Relaxed structures: Sb3Te2

In Sb3Te2, one Te atom in 26 was replaced by P, Se or I. All runs used one cell of 65 atoms, in which the atoms and the lattice relaxed.

Sb3Te2 (R-3m), relaxed in r2SCAN:
{"group": "R-3m", "cell": {"a": 4.236, "c": 31.086}, "sites": [["Sb", "3a", 0, 0, 0], ["Sb", "6c", 0, 0, 0.192], ["Te", "6c", 0, 0, 0.3926]]}

Sb3Te2 (R-3m), relaxed in PBEsol:
{"group": "R-3m", "cell": {"a": 4.199, "c": 29.879}, "sites": [["Sb", "3a", 0, 0, 0], ["Sb", "6c", 0, 0, 0.1937], ["Te", "6c", 0, 0, 0.3955]]}

Sb3Te2 (R-3m), relaxed in r2SCAN+D4:
{"group": "R-3m", "cell": {"a": 4.218, "c": 30.664}, "sites": [["Sb", "3a", 0, 0, 0], ["Sb", "6c", 0, 0, 0.1924], ["Te", "6c", 0, 0, 0.3934]]}

P substituting for Te in Sb3Te2 (R-3m), 1 in 26, relaxed in r2SCAN:
{"group": "R3", "cell": {"a": 15.253, "c": 30.842}, "sites": [["P", "3a", 0, 0, 0.0008], ["Sb", "3a", 0, 0, 0.1933], ["Sb", "3a", 0, 0, 0.3841], ["Sb", "3a", 0, 0, 0.5774], ["Sb", "9b", 0.0234, 0.5905, 0.0531], ["Sb", "9b", 0.0255, 0.5905, 0.2429], ["Sb", "9b", 0.0266, 0.5893, 0.8591], ["Sb", "9b", 0.05, 0.1771, 0.9101], ["Sb", "9b", 0.0512, 0.179, 0.5259], ["Sb", "9b", 0.0538, 0.1817, 0.7183], ["Sb", "9b", 0.102, 0.3564, 0.8603], ["Sb", "9b", 0.1021, 0.3594, 0.2441], ["Sb", "9b", 0.1025, 0.358, 0.0508], ["Sb", "9b", 0.164, 0.1176, 0.0467], ["Sb", "9b", 0.1798, 0.1283, 0.2444], ["Sb", "9b", 0.1801, 0.1305, 0.8574], ["Te", "3a", 0, 0, 0.7768], ["Te", "9b", 0.0259, 0.5892, 0.4452], ["Te", "9b", 0.0286, 0.5895, 0.6575], ["Te", "9b", 0.051, 0.1784, 0.1101], ["Te", "9b", 0.0527, 0.1801, 0.3251], ["Te", "9b", 0.1026, 0.3589, 0.4444], ["Te", "9b", 0.1039, 0.3619, 0.6574], ["Te", "9b", 0.18, 0.1281, 0.4445], ["Te", "9b", 0.18, 0.1286, 0.6586]]}

P substituting for Te in Sb3Te2 (R-3m), 1 in 26, relaxed in PBEsol:
{"group": "R3", "cell": {"a": 15.133, "c": 29.612}, "sites": [["P", "3a", 0, 0, 0.7645], ["Sb", "3a", 0, 0, 0.1535], ["Sb", "3a", 0, 0, 0.3483], ["Sb", "3a", 0, 0, 0.9596], ["Sb", "9b", 0.0239, 0.591, 0.8217], ["Sb", "9b", 0.0259, 0.5915, 0.0142], ["Sb", "9b", 0.0271, 0.5893, 0.6262], ["Sb", "9b", 0.0485, 0.174, 0.6824], ["Sb", "9b", 0.0516, 0.1794, 0.2935], ["Sb", "9b", 0.054, 0.1819, 0.4877], ["Sb", "9b", 0.1009, 0.3535, 0.6283], ["Sb", "9b", 0.1019, 0.3582, 0.8206], ["Sb", "9b", 0.1019, 0.3591, 0.0148], ["Sb", "9b", 0.1631, 0.1177, 0.815], ["Sb", "9b", 0.1796, 0.1275, 0.0148], ["Sb", "9b", 0.1796, 0.1306, 0.6255], ["Te", "3a", 0, 0, 0.5495], ["Te", "9b", 0.0226, 0.5871, 0.2164], ["Te", "9b", 0.027, 0.5886, 0.424], ["Te", "9b", 0.0496, 0.1783, 0.8825], ["Te", "9b", 0.0523, 0.1801, 0.0915], ["Te", "9b", 0.1032, 0.3592, 0.2166], ["Te", "9b", 0.104, 0.3607, 0.4241], ["Te", "9b", 0.1799, 0.1279, 0.2166], ["Te", "9b", 0.18, 0.1287, 0.4249]]}

Se substituting for Te in Sb3Te2 (R-3m), 1 in 26, relaxed in r2SCAN:
{"group": "R3", "cell": {"a": 15.255, "c": 31.04}, "sites": [["Sb", "3a", 0, 0, 0.1538], ["Sb", "3a", 0, 0, 0.3458], ["Sb", "3a", 0, 0, 0.9624], ["Sb", "9b", 0.0246, 0.5905, 0.821], ["Sb", "9b", 0.0256, 0.5898, 0.0121], ["Sb", "9b", 0.0262, 0.5896, 0.6287], ["Sb", "9b", 0.0508, 0.1783, 0.6795], ["Sb", "9b", 0.0511, 0.1795, 0.295], ["Sb", "9b", 0.052, 0.1806, 0.4869], ["Sb", "9b", 0.1021, 0.357, 0.6295], ["Sb", "9b", 0.1025, 0.3595, 0.013], ["Sb", "9b", 0.1025, 0.3588, 0.8195], ["Sb", "9b", 0.1735, 0.1241, 0.8199], ["Sb", "9b", 0.1793, 0.128, 0.6281], ["Sb", "9b", 0.1797, 0.1283, 0.0132], ["Se", "3a", 0, 0, 0.7689], ["Te", "3a", 0, 0, 0.546], ["Te", "9b", 0.0237, 0.5878, 0.2126], ["Te", "9b", 0.0263, 0.5893, 0.4274], ["Te", "9b", 0.0513, 0.1791, 0.8794], ["Te", "9b", 0.0518, 0.1794, 0.0944], ["Te", "9b", 0.1029, 0.36, 0.4272], ["Te", "9b", 0.1031, 0.3595, 0.2131], ["Te", "9b", 0.1797, 0.1286, 0.4275], ["Te", "9b", 0.1802, 0.1286, 0.213]]}

Se substituting for Te in Sb3Te2 (R-3m), 1 in 26, relaxed in PBEsol:
{"group": "R3", "cell": {"a": 15.125, "c": 29.818}, "sites": [["Sb", "3a", 0, 0, 0.1908], ["Sb", "3a", 0, 0, 0.3844], ["Sb", "3a", 0, 0, 0.5783], ["Sb", "9b", 0.0249, 0.5908, 0.0516], ["Sb", "9b", 0.0254, 0.5903, 0.2448], ["Sb", "9b", 0.0262, 0.5896, 0.8574], ["Sb", "9b", 0.0498, 0.1766, 0.9126], ["Sb", "9b", 0.0515, 0.1797, 0.5241], ["Sb", "9b", 0.0521, 0.1805, 0.7179], ["Sb", "9b", 0.1013, 0.3552, 0.8586], ["Sb", "9b", 0.1023, 0.3589, 0.0509], ["Sb", "9b", 0.1023, 0.3592, 0.2451], ["Sb", "9b", 0.1731, 0.1242, 0.05], ["Sb", "9b", 0.1789, 0.1283, 0.8573], ["Sb", "9b", 0.1797, 0.128, 0.2452], ["Se", "3a", 0, 0, 0.9951], ["Te", "3a", 0, 0, 0.7799], ["Te", "9b", 0.0222, 0.5868, 0.446], ["Te", "9b", 0.0258, 0.5889, 0.6554], ["Te", "9b", 0.0507, 0.179, 0.1132], ["Te", "9b", 0.0519, 0.1795, 0.3223], ["Te", "9b", 0.1028, 0.3594, 0.6554], ["Te", "9b", 0.1034, 0.3594, 0.447], ["Te", "9b", 0.1797, 0.1287, 0.6555], ["Te", "9b", 0.1799, 0.1284, 0.4469]]}

I substituting for Te in Sb3Te2 (R-3m), 1 in 26, relaxed in r2SCAN:
{"group": "R3", "cell": {"a": 15.285, "c": 31.347}, "sites": [["I", "3a", 0, 0, 0.2404], ["Sb", "3a", 0, 0, 0.0372], ["Sb", "3a", 0, 0, 0.6551], ["Sb", "3a", 0, 0, 0.845], ["Sb", "9b", 0.0256, 0.436, 0.5135], ["Sb", "9b", 0.0261, 0.4358, 0.3209], ["Sb", "9b", 0.0279, 0.4367, 0.7053], ["Sb", "9b", 0.0512, 0.8712, 0.9876], ["Sb", "9b", 0.0528, 0.8732, 0.3712], ["Sb", "9b", 0.0539, 0.8662, 0.1746], ["Sb", "9b", 0.1028, 0.744, 0.7041], ["Sb", "9b", 0.1034, 0.7445, 0.3213], ["Sb", "9b", 0.1048, 0.7441, 0.5143], ["Sb", "9b", 0.178, 0.0487, 0.5138], ["Sb", "9b", 0.1797, 0.051, 0.705], ["Sb", "9b", 0.1824, 0.053, 0.3224], ["Te", "3a", 0, 0, 0.4544], ["Te", "9b", 0.0258, 0.4368, 0.9044], ["Te", "9b", 0.0258, 0.436, 0.1213], ["Te", "9b", 0.0507, 0.8709, 0.7878], ["Te", "9b", 0.0514, 0.8721, 0.5724], ["Te", "9b", 0.1019, 0.7425, 0.9045], ["Te", "9b", 0.103, 0.7429, 0.1208], ["Te", "9b", 0.179, 0.0502, 0.9049], ["Te", "9b", 0.1811, 0.0521, 0.1193]]}

I substituting for Te in Sb3Te2 (R-3m), 1 in 26, relaxed in PBEsol:
{"group": "R3", "cell": {"a": 15.142, "c": 30.085}, "sites": [["I", "3a", 0, 0, 0.9896], ["Sb", "3a", 0, 0, 0.1917], ["Sb", "3a", 0, 0, 0.3851], ["Sb", "3a", 0, 0, 0.5774], ["Sb", "9b", 0.0251, 0.5892, 0.8582], ["Sb", "9b", 0.0254, 0.5888, 0.2446], ["Sb", "9b", 0.0268, 0.5894, 0.0503], ["Sb", "9b", 0.0492, 0.1781, 0.7171], ["Sb", "9b", 0.0511, 0.1798, 0.524], ["Sb", "9b", 0.0533, 0.1829, 0.9102], ["Sb", "9b", 0.1024, 0.3594, 0.245], ["Sb", "9b", 0.1028, 0.3592, 0.0507], ["Sb", "9b", 0.1031, 0.3606, 0.8572], ["Sb", "9b", 0.1793, 0.1264, 0.8581], ["Sb", "9b", 0.18, 0.129, 0.2449], ["Sb", "9b", 0.1875, 0.1335, 0.0556], ["Te", "3a", 0, 0, 0.7793], ["Te", "9b", 0.026, 0.5907, 0.6564], ["Te", "9b", 0.0275, 0.5909, 0.4465], ["Te", "9b", 0.0507, 0.179, 0.3226], ["Te", "9b", 0.0524, 0.1806, 0.1138], ["Te", "9b", 0.1025, 0.3589, 0.446], ["Te", "9b", 0.1029, 0.359, 0.6564], ["Te", "9b", 0.1791, 0.1281, 0.6555], ["Te", "9b", 0.1795, 0.1289, 0.4462]]}

I substituting for Te in Sb3Te2 (R-3m), 1 in 26, relaxed in r2SCAN+D4:
{"group": "R3", "cell": {"a": 15.223, "c": 30.889}, "sites": [["I", "3a", 0, 0, 0.2406], ["Sb", "3a", 0, 0, 0.0377], ["Sb", "3a", 0, 0, 0.6546], ["Sb", "3a", 0, 0, 0.845], ["Sb", "9b", 0.0256, 0.436, 0.5136], ["Sb", "9b", 0.0262, 0.4358, 0.3204], ["Sb", "9b", 0.0278, 0.4367, 0.7057], ["Sb", "9b", 0.0512, 0.8712, 0.987], ["Sb", "9b", 0.0528, 0.8733, 0.3717], ["Sb", "9b", 0.0539, 0.8664, 0.1746], ["Sb", "9b", 0.1028, 0.7441, 0.7046], ["Sb", "9b", 0.1034, 0.7445, 0.3209], ["Sb", "9b", 0.1047, 0.7441, 0.5142], ["Sb", "9b", 0.1781, 0.0489, 0.5138], ["Sb", "9b", 0.1798, 0.051, 0.7055], ["Sb", "9b", 0.1825, 0.0531, 0.322], ["Te", "3a", 0, 0, 0.4535], ["Te", "9b", 0.0258, 0.4359, 0.1204], ["Te", "9b", 0.0259, 0.4368, 0.9055], ["Te", "9b", 0.0507, 0.8709, 0.7868], ["Te", "9b", 0.0514, 0.8721, 0.5733], ["Te", "9b", 0.102, 0.7425, 0.9055], ["Te", "9b", 0.1032, 0.7429, 0.1198], ["Te", "9b", 0.179, 0.0504, 0.9059], ["Te", "9b", 0.181, 0.0522, 0.1185]]}
